Tetragonal Mg2TeSO8 from first principles

This crystal was modelled from MgSO4 (F-43m) by replacing 50% of the S by Te in an ordered pattern.

How was it computed?
VASP relaxed the cell in HSE06, with PBE PAW potentials (O, Mg, S, Te_GW), a 520 eV cutoff, Gaussian smearing of 0.02 eV, 25% exact exchange screened at 0.2 1/Å, and energies, forces and stresses corrected to twice the k-points along each axis by r2SCAN's change. A copy was also relaxed with r2SCAN (VASP) and the machine-learned potential SevenNet-l3i5.

Computing times, on virtual CPUs of a shared AMD EPYC server
Method | k-points | One run
HSE06 (VASP) | 3×3×2 | 6.2 min on 6 CPUs
r2SCAN (VASP) | 4×4×3 | 5.2 min on 2 CPUs
TASK (VASP) | 4×4×3 | 3.7 min on 1 CPU
B1WC (VASP) | 2×2×2 | 2.2 min on 4 CPUs
HSE06+BSE (VASP) | 5×5×3 | 18 min on 16 CPUs
SevenNet-l3i5 | n/a | under 1 s on 1 CPU
One run is the wall time to compute the 12-atom cell from scratch, at fixed geometry with those k-points, plus any analysis of its bands, orbitals and charges, which differs between methods. Semilocal runs correct the energies, forces and stresses of HSE06 (VASP) for a coarse k-mesh, and a single run's time leaves them out. The time of a method with +BSE in its name includes its semilocal bands and screening, but not the run whose gap it borrows.

A machine-learned potential finds that this structure, once disturbed, distorts and gains at least 8 meV per atom. Spin-orbit coupling is left out of the properties listed below, though the crystal holds Te. The formation energy's elemental references include the S8 molecule. The HSE06 k-mesh is coarse, which can put its gap about 0.05 eV off.

Where are the atoms?
The crystal is tetragonal (P-4m2). Its primitive cell in POSCAR format:
Mg2TeSO8
1.0
-4.0759 0 4.0759
-4.0759 0 -4.0759
0 -8.1635 0
O Mg Te S
8 2 1 1
Direct
0 0.7471 0.1197
0.5 0.2075 0.648
0.2471 0.5 0.3803
0.7075 0 0.852
0 0.2529 0.1197
0.5 0.7925 0.648
0.7529 0.5 0.3803
0.2925 0 0.852
0 0 0.9706
0.5 0.5 0.5294
0 0.5 0.25
0.5 0 0.75

What does the calculation predict?
Method | Band gap (eV) | Formation energy (eV/atom) | Volume per atom (Å³) | Harmonic-mean electron mass (m_e)
HSE06 | 5.19 | −1.770 | 22.60 | 0.913
r2SCAN | 3.87 | −1.818 | 22.68 | 1.030
SevenNet-l3i5 | n/a | −1.631 | 23.47 | n/a

In HSE06 the gap is direct; the valence edge is mainly O p; the conduction edge is mainly O p and Te s. mBJ in the program VASP has no result, as it failed a test of convergence. Excitons were added by the Bethe-Salpeter equation (HSE06+BSE, in VASP), on r2SCAN bands moved rigidly to the gap of HSE06. In tests, such excitons' binding energies lay 10 to 90% above those of published calculations. The ions are held still. In a polar crystal their screening weakens the real binding, at times severalfold if it is well under 1 eV. HSE06's gap is often 1 to 3 eV too narrow in a wide-gap crystal, and about 1 eV in a thin film, which puts the excitons too low by as much, and an index up to 15% too high. In HSE06+BSE, the lowest direct exciton's binding energy is 3.56 eV and the lowest bright exciton's energy is 2.83 eV. The binding energy counts from the smallest direct gap, and that exciton is dark or weak.